Tetragonal CoRuV4 from first principles

This crystal was built from NiSi2 (Fm-3m) by replacing Ni by Co, then replacing 50% of the Co by Ru in an ordered pattern, then replacing Si by V.

Method
We optimised the atoms and lattice with plane-wave PBEsol, keeping the symmetry. We then ran r2SCAN on the result. For comparison we relaxed it with the machine-learned potential SevenNet-0.

Computing times, on virtual CPUs of a shared Intel Xeon (Granite Rapids) server
Method | k-points | One run
PBEsol | 9×9×6 | 48 s on 1 CPU
r2SCAN | 9×9×6 | 32 s on 1 CPU
SevenNet-0 | n/a | under 1 s on 1 CPU
One run is the wall time to compute the 6-atom cell from scratch, at fixed geometry with those k-points, plus any analysis of its bands, orbitals and charges, which differs between methods.

A machine-learned potential finds that this structure, once disturbed, distorts and gains at least 545 meV per atom. The density of states is a broadened average over interpolated bands, and can be 20% or more from the value at the Fermi level itself. The properties listed below are for a state with no moment on Co.

Structure
The crystal is tetragonal, P4/mmm (No. 123), with a = 3.938 Å, c = 5.672 Å. Its sites are V 4i (0, 1/2, 0.261); Ru 1a (0, 0, 0); Co 1d (1/2, 1/2, 1/2).

Stability
At 0 K, SevenNet-0 finds it unstable, with imaginary vibration in a supercell of 48 atoms (down to 76i cm⁻¹). In PBEsol it is unstable against its elements.

Properties
Property | Method and value
Formation energy (eV/atom) | PBEsol gives 0.398, SevenNet-0 gives 0.210
Volume per atom (Å³) | PBEsol gives 14.66, SevenNet-0 gives 14.99
Density of states at E_F (states/eV per atom) | PBEsol gives 1.57, r2SCAN gives 1.43

It has no band gap in PBEsol, and the states at the Fermi level are mainly V d.